Relaxed structures: Pd5InAs

Biaxial strain was applied to Pd5InAs in the (001) plane. Positive strain is tensile. Indices refer to the conventional cell of the ordered crystal (P4/mmm). The atoms and the rest of the lattice relaxed, so that the only stress is the imposed one.

Pd5InAs (P4/mmm), -3% biaxial strain in the (001) plane, relaxed in PBEsol (Quantum ESPRESSO):
{"group": "P4/mmm", "cell": {"a": 3.87, "c": 7.202}, "sites": [["As", "1b", 0, 0, 0.5], ["In", "1c", 0.5, 0.5, 0], ["Pd", "1a", 0, 0, 0], ["Pd", "4i", 0, 0.5, 0.2875]]}

Pd5InAs (P4/mmm), -1.5% biaxial strain in the (001) plane, relaxed in PBEsol (Quantum ESPRESSO):
{"group": "P4/mmm", "cell": {"a": 3.93, "c": 7.083}, "sites": [["As", "1b", 0, 0, 0.5], ["In", "1c", 0.5, 0.5, 0], ["Pd", "1a", 0, 0, 0], ["Pd", "4i", 0, 0.5, 0.2876]]}

Pd5InAs (P4/mmm), +1.5% biaxial strain in the (001) plane, relaxed in PBEsol (Quantum ESPRESSO):
{"group": "P4/mmm", "cell": {"a": 4.05, "c": 6.863}, "sites": [["As", "1b", 0, 0, 0.5], ["In", "1c", 0.5, 0.5, 0], ["Pd", "1a", 0, 0, 0], ["Pd", "4i", 0, 0.5, 0.2867]]}

Pd5InAs (P4/mmm), +3% biaxial strain in the (001) plane, relaxed in PBEsol (Quantum ESPRESSO):
{"group": "P4/mmm", "cell": {"a": 4.11, "c": 6.751}, "sites": [["As", "1b", 0, 0, 0.5], ["In", "1c", 0.5, 0.5, 0], ["Pd", "1a", 0, 0, 0], ["Pd", "4i", 0, 0.5, 0.2856]]}

Pd5InAs (P4/mmm), +3% biaxial strain in the (001) plane, other dimensions held, relaxed in PBEsol (Quantum ESPRESSO):
{"group": "P4/mmm", "cell": {"a": 4.11, "c": 6.971}, "sites": [["As", "1b", 0, 0, 0.5], ["In", "1c", 0.5, 0.5, 0], ["Pd", "1a", 0, 0, 0], ["Pd", "4i", 0, 0.5, 0.2869]]}
